Ba2SnSiS6 (C2)

Ba2SnSiS6 was derived from BaSiSe3 (C2/m) by replacing Se by S, then replacing 50% of the Si by Sn in an ordered pattern.

Method
VASP relaxed the cell in HSE06, with PBE PAW potentials (Si, S, Sn_d, Ba_sv_GW), a 520 eV cutoff, Gaussian smearing of 0.02 eV, 25% exact exchange screened at 0.2 1/Å, and energies, forces and stresses corrected to twice the k-points along each axis by r2SCAN's change. That geometry also served for the hybrid HSE12+SOC (our DFT code). A copy was also relaxed with r2SCAN (VASP).

Computing times, on virtual CPUs of a shared AMD EPYC server
Method | k-points | One run
HSE06 (VASP) | 2×2×3 | not given
r2SCAN (VASP) | 4×4×5 | not given
mBJ (VASP) | 4×4×5 | not given
mTASK (VASP) | 4×4×5 | not given
HSE12+SOC (our DFT code) | 2×2×3 | 3.3 min on 2 CPUs
HSE06+BSE (VASP) | 4×4×5 | not given
One run is the wall time to compute the 10-atom cell from scratch, at fixed geometry with those k-points, plus any analysis of its bands, orbitals and charges, which differs between methods. Semilocal runs correct the energies, forces and stresses of HSE06 (VASP) for a coarse k-mesh, and a single run's time leaves them out. The time of a method with +BSE in its name includes its semilocal bands and screening, but not the run whose gap it borrows.

The formation energy's elemental references include the S8 molecule. Optical values are for the mean permittivity over polarisations, from direct transitions, broadened by 0.1 eV or more, and lack excitons, local fields and phonons. They have a k-mesh of their own (6×6×8), which can leave them a few per cent off. For HSE12+SOC they come from the transitions of r2SCAN, all moved by the difference between the direct gaps, which can jump by a few tenths of an eV where that gap changes its k-point or its bands. For HSE06 they come from its own bands, often on a coarser mesh. The onset of absorption is not the band gap. In tests on known crystals, it was typically 23% too low in PBEsol and 8% too low in r2SCAN, but 9% too high with the hybrid HSE06. In tests on transparent crystals, the index at 589 nm was typically 11% too high in PBEsol and 6% too high in r2SCAN, and 3 or 4% off with the hybrid HSE06. HSE12 is a refit of the screened hybrid HSE06, with more exact exchange. The HSE06 k-mesh is coarse, which can put its gap about 0.05 eV off.

Structure
Monoclinic, C2 (No. 5), with a = 12.020 Å, b = 9.324 Å, c = 4.914 Å, β = 92.4°
Sn 2a (0, 0.328, 0)
Si 2a (0, 0.671, 0)
S 4c (0.4020, 0.018, 0.229), 4c (0.1386, 0.202, 0.245), 4c (0.1175, 0.789, 0.226)
Ba 4c (0.2947, 0.491, 0.254)

Properties
Property | HSE06 | r2SCAN | HSE12+SOC
Band gap (eV) | 3.13 | 2.41 | 3.44
Formation energy (eV/atom) | −1.311 | −1.410 | n/a
Volume per atom (Å³) | 27.51 | 27.32 | n/a
Onset of strong absorption (10 per μm), in eV | 4.06 | 3.36 | 4.29
Reflectance at 589 nm (%) | 14.9 | 17.6 | 14.5

In HSE06 the gap is indirect; the valence edge is mainly S p; the conduction edge is mainly Sn s and S p. Excitons were added by the Bethe-Salpeter equation (HSE06+BSE, in VASP), on r2SCAN bands moved rigidly to the gap of HSE06. In tests, such excitons' binding energies lay 10 to 90% above those of published calculations. The ions are held still. In a polar crystal their screening weakens the real binding, at times severalfold if it is well under 1 eV. The equation's k-mesh and limited bands can put its refractive index 5% off, or 10% near the absorption edge. HSE06's gap is often 1 to 3 eV too narrow in a wide-gap crystal, and about 1 eV in a thin film, which puts the excitons too low by as much, and an index up to 15% too high. In HSE06+BSE, the lowest direct exciton's binding energy is 0.54 eV and the mean refractive index at 589 nm is 2.42. The binding energy counts from the smallest direct gap, and that exciton is dark or weak.

Stability
At 0 K, local-orbital WC in the program SIESTA finds no imaginary vibration at the zone centre, though the machine-learned potential MACE-MPA-0 finds it unstable, with imaginary vibration in a supercell of 80 atoms (down to 33i cm⁻¹).